Relaxed structures: PdNb2S6

Sheets with different numbers of layers were taken from layered PdNb2S6, stacked as in the bulk. Each sheet stands free in vacuum, and its atoms and in-plane lattice relaxed.

PdNb2S6 (C2/m), relaxed in PBE+D3(BJ) (VASP):
{"group": "C2/m", "cell": {"a": 11.544, "b": 3.233, "c": 9.798, "beta": 114.82}, "sites": [["Nb", "4i", 0.1839, 0.5, 0.2907], ["Pd", "2a", 0, 0, 0], ["S", "4i", 0.0074, 0, 0.2424], ["S", "4i", 0.1564, 0.5, 0.5402], ["S", "4i", 0.2221, 0, 0.1239]]}

A sheet of PdNb2S6 (C2/m), 1 layer, relaxed in PBE+D3(BJ) (VASP):
9
Lattice="9.1592 -0.0073 0 -0.5692 3.1858 0 0 0 16.635" pbc="T T F"
S 1.418 0.253 6.472
S 4.32 0.772 7.031
S 6.672 2.836 7.025
Nb 2.363 2.066 7.869
Pd 0 0 8.317
Nb 6.226 1.112 8.766
S 1.918 0.343 9.61
S 4.27 2.407 9.604
S 7.172 2.925 10.163

A sheet of PdNb2S6 (C2/m), 2 layers, relaxed in PBE+D3(BJ) (VASP):
18
Lattice="9.1706 -0.0042 0 -0.5688 3.1838 0 0 0 22.3083" pbc="T T F"
S 1.407 0.251 6.458
S 4.312 0.77 7.002
S 6.679 2.836 6.997
Nb 2.36 2.064 7.847
Pd 8.592 3.178 8.302
Nb 6.217 1.111 8.732
S 1.915 0.342 9.584
S 4.266 2.405 9.58
S 7.156 2.921 10.123
S 0.122 1.664 12.185
S 5.932 1.06 12.724
S 3.011 2.181 12.728
Nb 1.629 0.291 13.576
Pd 7.856 1.404 14.006
Nb 4.918 2.521 14.462
S 3.535 0.632 15.306
S 0.599 1.75 15.311
S 6.44 1.151 15.851
